Relaxed structures: BAl3P2As2

In BAl3P2As2, one B atom in 4 was replaced by Si, Zn or Pb. All runs used one cell of 32 atoms, in which the atoms and the lattice relaxed.

BAl3P2As2 (P3m1), relaxed in LDA (CP2K):
{"group": "P3m1", "cell": {"a": 3.738, "c": 12.5}, "sites": [["Al", "1a", 0, 0, 0.2371], ["Al", "1a", 0, 0, 0.7613], ["Al", "1c", "2/3", "1/3", 0.5067], ["As", "1a", 0, 0, 0.041], ["As", "1c", "2/3", "1/3", 0.3129], ["B", "1c", "2/3", "1/3", 0.9875], ["P", "1a", 0, 0, 0.5738], ["P", "1c", "2/3", "1/3", 0.8298]]}

Si substituting for B in BAl3P2As2 (P3m1), 1 in 4, relaxed in r2SCAN (VASP):
{"group": "P3m1", "cell": {"a": 7.655, "c": 12.573}, "sites": [["Al", "1a", 0, 0, 0.5047], ["Al", "1c", "2/3", "1/3", 0.2354], ["Al", "1c", "2/3", "1/3", 0.7652], ["Al", "3d", 0.1692, 0.3384, 0.7589], ["Al", "3d", 0.17, 0.3399, 0.2415], ["Al", "3d", 0.5009, 0.0019, 0.5085], ["As", "1a", 0, 0, 0.3073], ["As", "1c", "2/3", "1/3", 0.0392], ["As", "3d", 0.1825, 0.3649, 0.0447], ["As", "3d", 0.5021, 0.0042, 0.3142], ["B", "3d", 0.0093, 0.5046, 0.9867], ["P", "1a", 0, 0, 0.8156], ["P", "1c", "2/3", "1/3", 0.576], ["P", "3d", 0.002, 0.501, 0.8286], ["P", "3d", 0.1666, 0.3332, 0.5706], ["Si", "1a", 0, 0, 0.9955]]}

Si substituting for B in BAl3P2As2 (P3m1), 1 in 4, relaxed in PBEsol (VASP):
{"group": "P3m1", "cell": {"a": 7.641, "c": 12.574}, "sites": [["Al", "1a", 0, 0, 0.5042], ["Al", "1c", "2/3", "1/3", 0.2337], ["Al", "1c", "2/3", "1/3", 0.7658], ["Al", "3d", 0.1693, 0.3386, 0.7591], ["Al", "3d", 0.1704, 0.3407, 0.2409], ["Al", "3d", 0.5011, 0.0021, 0.509], ["As", "1a", 0, 0, 0.3067], ["As", "1c", "2/3", "1/3", 0.0373], ["As", "3d", 0.1833, 0.3666, 0.044], ["As", "3d", 0.5026, 0.0052, 0.3147], ["B", "3d", 0.0086, 0.5043, 0.9867], ["P", "1a", 0, 0, 0.8159], ["P", "1c", "2/3", "1/3", 0.5769], ["P", "3d", 0.0019, 0.501, 0.8292], ["P", "3d", 0.1665, 0.333, 0.5709], ["Si", "1a", 0, 0, 0.9963]]}

Si substituting for B in BAl3P2As2 (P3m1), 1 in 4, relaxed in LDA (CP2K):
{"group": "P3m1", "cell": {"a": 7.582, "c": 12.465}, "sites": [["Al", "1a", 0, 0, 0.5039], ["Al", "1c", "2/3", "1/3", 0.2338], ["Al", "1c", "2/3", "1/3", 0.7661], ["Al", "3d", 0.1692, 0.3385, 0.7592], ["Al", "3d", 0.1704, 0.3408, 0.241], ["Al", "3d", 0.5011, 0.0021, 0.5086], ["As", "1a", 0, 0, 0.3062], ["As", "1c", "2/3", "1/3", 0.0378], ["As", "3d", 0.1834, 0.3669, 0.0444], ["As", "3d", 0.5026, 0.0052, 0.3142], ["B", "3d", 0.0092, 0.5046, 0.9869], ["P", "1a", 0, 0, 0.8159], ["P", "1c", "2/3", "1/3", 0.5768], ["P", "3d", 0.0021, 0.501, 0.8292], ["P", "3d", 0.1665, 0.333, 0.5708], ["Si", "1a", 0, 0, 0.9965]]}

Zn substituting for B in BAl3P2As2 (P3m1), 1 in 4, relaxed in r2SCAN (VASP):
{"group": "P3m1", "cell": {"a": 7.627, "c": 12.664}, "sites": [["Al", "1a", 0, 0, 0.5052], ["Al", "1c", "2/3", "1/3", 0.2369], ["Al", "1c", "2/3", "1/3", 0.7657], ["Al", "3d", 0.1674, 0.3349, 0.757], ["Al", "3d", 0.1706, 0.3412, 0.2399], ["Al", "3d", 0.5011, 0.0022, 0.5082], ["As", "1a", 0, 0, 0.3084], ["As", "1c", "2/3", "1/3", 0.042], ["As", "3d", 0.1811, 0.3622, 0.0465], ["As", "3d", 0.502, 0.004, 0.3156], ["B", "3d", 0.014, 0.507, 0.987], ["P", "1a", 0, 0, 0.8106], ["P", "1c", "2/3", "1/3", 0.5774], ["P", "3d", 0.0031, 0.5015, 0.8299], ["P", "3d", 0.1675, 0.335, 0.5699], ["Zn", "1a", 0, 0, 0.9919]]}

Zn substituting for B in BAl3P2As2 (P3m1), 1 in 4, relaxed in PBEsol (VASP):
{"group": "P3m1", "cell": {"a": 7.608, "c": 12.673}, "sites": [["Al", "1a", 0, 0, 0.5049], ["Al", "1c", "2/3", "1/3", 0.2349], ["Al", "1c", "2/3", "1/3", 0.7663], ["Al", "3d", 0.1675, 0.3351, 0.7573], ["Al", "3d", 0.171, 0.3421, 0.2385], ["Al", "3d", 0.5013, 0.0027, 0.5085], ["As", "1a", 0, 0, 0.3081], ["As", "1c", "2/3", "1/3", 0.04], ["As", "3d", 0.1812, 0.3624, 0.0453], ["As", "3d", 0.5024, 0.0048, 0.316], ["B", "3d", 0.0128, 0.5064, 0.9873], ["P", "1a", 0, 0, 0.8121], ["P", "1c", "2/3", "1/3", 0.5785], ["P", "3d", 0.0031, 0.5016, 0.8308], ["P", "3d", 0.1674, 0.3348, 0.5704], ["Zn", "1a", 0, 0, 0.9933]]}

Zn substituting for B in BAl3P2As2 (P3m1), 1 in 4, relaxed in LDA (CP2K):
{"group": "P3m1", "cell": {"a": 7.546, "c": 12.565}, "sites": [["Al", "1a", 0, 0, 0.5047], ["Al", "1c", "2/3", "1/3", 0.2352], ["Al", "1c", "2/3", "1/3", 0.7662], ["Al", "3d", 0.1675, 0.335, 0.7574], ["Al", "3d", 0.1709, 0.3418, 0.2387], ["Al", "3d", 0.5013, 0.0025, 0.508], ["As", "1a", 0, 0, 0.308], ["As", "1c", "2/3", "1/3", 0.0405], ["As", "3d", 0.1811, 0.3622, 0.0457], ["As", "3d", 0.5023, 0.0046, 0.3155], ["B", "3d", 0.0125, 0.5063, 0.9875], ["P", "1a", 0, 0, 0.8123], ["P", "1c", "2/3", "1/3", 0.5781], ["P", "3d", 0.003, 0.5015, 0.8307], ["P", "3d", 0.1675, 0.3349, 0.5703], ["Zn", "1a", 0, 0, 0.9935]]}

Pb substituting for B in BAl3P2As2 (P3m1), 1 in 4, relaxed in r2SCAN (VASP):
{"group": "P3m1", "cell": {"a": 7.747, "c": 12.605}, "sites": [["Al", "1a", 0, 0, 0.5043], ["Al", "1c", "2/3", "1/3", 0.2338], ["Al", "1c", "2/3", "1/3", 0.7695], ["Al", "3d", 0.17, 0.34, 0.7553], ["Al", "3d", 0.1724, 0.3448, 0.2454], ["Al", "3d", 0.5019, 0.0038, 0.5091], ["As", "1a", 0, 0, 0.3043], ["As", "1c", "2/3", "1/3", 0.0383], ["As", "3d", 0.1961, 0.3921, 0.05], ["As", "3d", 0.504, 0.0079, 0.3153], ["B", "3d", 0.0193, 0.5097, 0.9866], ["P", "1a", 0, 0, 0.797], ["P", "1c", "2/3", "1/3", 0.5787], ["P", "3d", 0.0047, 0.5024, 0.8284], ["P", "3d", 0.1676, 0.3352, 0.5671], ["Pb", "1a", 0, 0, 0.0027]]}

Pb substituting for B in BAl3P2As2 (P3m1), 1 in 4, relaxed in PBEsol (VASP):
{"group": "P3m1", "cell": {"a": 7.733, "c": 12.593}, "sites": [["Al", "1a", 0, 0, 0.5043], ["Al", "1c", "2/3", "1/3", 0.2316], ["Al", "1c", "2/3", "1/3", 0.77], ["Al", "3d", 0.1702, 0.3404, 0.7558], ["Al", "3d", 0.1727, 0.3454, 0.2451], ["Al", "3d", 0.5022, 0.0043, 0.5095], ["As", "1a", 0, 0, 0.304], ["As", "1c", "2/3", "1/3", 0.0356], ["As", "3d", 0.1969, 0.3938, 0.0493], ["As", "3d", 0.5047, 0.0094, 0.3155], ["B", "3d", 0.0168, 0.5084, 0.9864], ["P", "1a", 0, 0, 0.7976], ["P", "1c", "2/3", "1/3", 0.5797], ["P", "3d", 0.0044, 0.5022, 0.8289], ["P", "3d", 0.1675, 0.335, 0.5673], ["Pb", "1a", 0, 0, 0.0037]]}

Pb substituting for B in BAl3P2As2 (P3m1), 1 in 4, relaxed in LDA (CP2K):
{"group": "P3m1", "cell": {"a": 7.663, "c": 12.489}, "sites": [["Al", "1a", 0, 0, 0.504], ["Al", "1c", "2/3", "1/3", 0.2318], ["Al", "1c", "2/3", "1/3", 0.77], ["Al", "3d", 0.1702, 0.3404, 0.7561], ["Al", "3d", 0.1725, 0.345, 0.2448], ["Al", "3d", 0.5021, 0.0041, 0.509], ["As", "1a", 0, 0, 0.304], ["As", "1c", "2/3", "1/3", 0.0362], ["As", "3d", 0.1956, 0.3912, 0.0493], ["As", "3d", 0.5044, 0.0089, 0.315], ["B", "3d", 0.0171, 0.5085, 0.9868], ["P", "1a", 0, 0, 0.799], ["P", "1c", "2/3", "1/3", 0.5793], ["P", "3d", 0.0044, 0.5022, 0.8291], ["P", "3d", 0.1675, 0.335, 0.5676], ["Pb", "1a", 0, 0, 0.0028]]}
